Relaxed structures: Bi2Se3

Biaxial strain was applied to Bi2Se3 in the (0001) plane. Positive strain is tensile. The atoms and the rest of the lattice relaxed, so that the only stress is the imposed one.

Bi2Se3 (R-3m), -0.8% biaxial strain in the (0001) plane, relaxed in PBE+D3(BJ) (VASP):
{"group": "R-3m", "cell": {"a": 4.112, "c": 28.663}, "sites": [["Bi", "6c", 0, 0, 0.4008], ["Se", "3a", 0, 0, 0], ["Se", "6c", 0, 0, 0.2103]]}

Bi2Se3 (R-3m), +0.8% biaxial strain in the (0001) plane, relaxed in PBE+D3(BJ) (VASP):
{"group": "R-3m", "cell": {"a": 4.178, "c": 28.168}, "sites": [["Bi", "6c", 0, 0, 0.401], ["Se", "3a", 0, 0, 0], ["Se", "6c", 0, 0, 0.2103]]}

Bi2Se3 (R-3m), +1.6% biaxial strain in the (0001) plane, relaxed in PBE+D3(BJ) (VASP):
{"group": "R-3m", "cell": {"a": 4.211, "c": 27.91}, "sites": [["Bi", "6c", 0, 0, 0.4012], ["Se", "3a", 0, 0, 0], ["Se", "6c", 0, 0, 0.2103]]}

Bi2Se3 (R-3m), +1.6% biaxial strain in the (0001) plane, other dimensions held, relaxed in PBE+D3(BJ) (VASP):
{"group": "R-3m", "cell": {"a": 4.211, "c": 28.423}, "sites": [["Bi", "6c", 0, 0, 0.4005], ["Se", "3a", 0, 0, 0], ["Se", "6c", 0, 0, 0.2118]]}
